Relaxed structures: In4PAs3

In In4PAs3, one As atom in 12 (site 1 of 2) was replaced by S or Te. All runs used one cell of 32 atoms, in which the atoms and the lattice relaxed.

S substituting for As (site 1 of 2) in In4PAs3 (Pmm2), 1 in 12, relaxed in PBEsol (VASP):
32
Lattice="-8.5465 0.0007 -6.0501 8.5465 0.0007 -6.0501 0 -8.5482 -6.0492" pbc="T T T"
As -0.008 -8.528 -13.616
As 4.281 -8.528 -13.616
P -0.004 -4.293 -13.625
In -4.264 -6.362 -12.135
In -0.01 -6.356 -12.113
In 4.284 -6.356 -12.113
In -0.003 -2.203 -12.131
S -6.41 -6.373 -10.587
As -2.154 -6.377 -10.569
As 2.137 -6.376 -10.587
As 6.427 -6.377 -10.569
As -2.136 -2.169 -10.587
As 2.137 -2.15 -10.603
In -2.149 -0.003 -9.094
In 2.137 -0.001 -9.087
In -6.41 -4.259 -8.992
In -2.125 -4.268 -8.993
In 2.137 -4.262 -9.012
In 6.398 -4.268 -8.993
P -4.269 -4.294 -7.575
P 0.02 -4.271 -7.555
P 4.254 -4.271 -7.555
As -4.293 -0.008 -7.552
In -0.009 -6.363 -6.085
In -4.27 -2.204 -6.081
In -0.005 -2.181 -6.083
In 4.279 -2.181 -6.083
As 2.137 -2.184 -4.557
As -2.137 -2.17 -4.537
In 2.137 -0.008 -3.063
In -2.125 -0.003 -3.044
As 0.02 -0.009 -1.502

Te substituting for As (site 1 of 2) in In4PAs3 (Pmm2), 1 in 12, relaxed in PBEsol (VASP):
32
Lattice="-8.6045 0.0002 -6.0887 8.6045 0.0002 -6.0887 0 -8.6064 -6.0884" pbc="T T T"
P -0.022 -4.295 -13.678
In -4.118 -6.406 -12.338
In 0.015 -6.396 -12.193
In 4.287 -6.396 -12.193
In -0.016 -2.201 -12.189
Te -6.453 -6.427 -10.654
As 2.151 -6.421 -10.655
As -2.153 -2.183 -10.655
As 2.151 -2.215 -10.672
As -2.122 -6.419 -10.637
As 6.424 -6.419 -10.637
In 2.151 -8.591 -9.17
In -2.148 -0.012 -9.172
In -2.158 -4.285 -9.068
In 2.151 -4.318 -9.066
In 6.46 -4.285 -9.068
In 2.151 -0.187 -9.014
In -6.453 -4.12 -8.931
P -4.28 -4.296 -7.59
P -0.006 -4.278 -7.638
P 4.308 -4.278 -7.638
As -4.299 -0.03 -7.635
As -0.035 -0.002 -7.579
As 4.337 -0.002 -7.579
In -0.184 -6.406 -6.249
In -4.287 -2.201 -6.1
In -0.015 -2.212 -6.105
In 4.317 -2.212 -6.105
As -2.15 -2.184 -4.566
As 2.151 -2.157 -4.586
In -2.155 -0.012 -3.083
As -0.003 -0.03 -1.546
